Relaxed structures: MgBeSe2

In MgBeSe2, every Mg atom was replaced by Ca, Mn or Cu. Each began in the structure of MgBeSe2, and the atoms and the lattice relaxed within its symmetry.

MgBeSe2 (I-42d), relaxed in PBEsol (GPAW):
{"group": "I-42d", "cell": {"a": 5.639, "c": 10.62}, "sites": [["Be", "4b", 0, 0, 0.5], ["Mg", "4a", 0, 0, 0], ["Se", "8d", 0.2016, 0.75, 0.625]]}

MgBeSe2 (I-42d), relaxed in BEEF-vdW (VASP):
{"group": "I-42d", "cell": {"a": 5.69, "c": 10.814}, "sites": [["Be", "4b", 0, 0, 0.5], ["Mg", "4a", 0, 0, 0], ["Se", "8d", 0.2033, 0.75, 0.625]]}

CaBeSe2 (I-42d), unstable to distortion according to a learned potential, relaxed in PBEsol (GPAW):
{"group": "I-42d", "cell": {"a": 6.591, "c": 7.864}, "sites": [["Be", "4b", 0, 0, 0.5], ["Ca", "4a", 0, 0, 0], ["Se", "8d", 0.1725, 0.75, 0.625]]}

CaBeSe2 (I-42d), unstable to distortion according to a learned potential, relaxed in BEEF-vdW (VASP):
{"group": "I-42d", "cell": {"a": 6.613, "c": 8.368}, "sites": [["Be", "4b", 0, 0, 0.5], ["Ca", "4a", 0, 0, 0], ["Se", "8d", 0.1716, 0.75, 0.625]]}

MnBeSe2 (I-42d), spin-polarized, not the ground state, relaxed in PBEsol (GPAW):
{"group": "I-42d", "cell": {"a": 5.55, "c": 10.606}, "sites": [["Be", "4b", 0, 0, 0.5], ["Mn", "4a", 0, 0, 0], ["Se", "8d", 0.2089, 0.75, 0.625]]}

MnBeSe2 (I-42d), spin-polarized, not the ground state, relaxed in BEEF-vdW (VASP):
{"group": "I-42d", "cell": {"a": 5.653, "c": 10.771}, "sites": [["Be", "4b", 0, 0, 0.5], ["Mn", "4a", 0, 0, 0], ["Se", "8d", 0.2058, 0.75, 0.625]]}

CuBeSe2 (I-42d), relaxed in PBEsol (GPAW):
{"group": "I-42d", "cell": {"a": 5.324, "c": 10.391}, "sites": [["Be", "4b", 0, 0, 0.5], ["Cu", "4a", 0, 0, 0], ["Se", "8d", 0.228, 0.75, 0.625]]}

CuBeSe2 (I-42d), relaxed in BEEF-vdW (VASP):
{"group": "I-42d", "cell": {"a": 5.444, "c": 10.515}, "sites": [["Be", "4b", 0, 0, 0.5], ["Cu", "4a", 0, 0, 0], ["Se", "8d", 0.223, 0.75, 0.625]]}

MnBeSe2 (I-42d), held on the lattice of MgBeSe2, spin-polarized, relaxed in r2SCAN (VASP):
{"group": "I-42d", "cell": {"a": 5.64, "c": 10.723}, "sites": [["Be", "4b", 0, 0, 0.5], ["Mn", "4a", 0, 0, 0], ["Se", "8d", 0.2064, 0.75, 0.625]]}

MnBeSe2 (I-42d), held on the lattice of MgBeSe2, spin-polarized, relaxed in PBEsol (GPAW):
{"group": "I-42d", "cell": {"a": 5.639, "c": 10.62}, "sites": [["Be", "4b", 0, 0, 0.5], ["Mn", "4a", 0, 0, 0], ["Se", "8d", 0.2094, 0.75, 0.625]]}

MnBeSe2 (I-42d), held on the lattice of MgBeSe2, spin-polarized, relaxed in BEEF-vdW (VASP):
{"group": "I-42d", "cell": {"a": 5.69, "c": 10.815}, "sites": [["Be", "4b", 0, 0, 0.5], ["Mn", "4a", 0, 0, 0], ["Se", "8d", 0.2059, 0.75, 0.625]]}
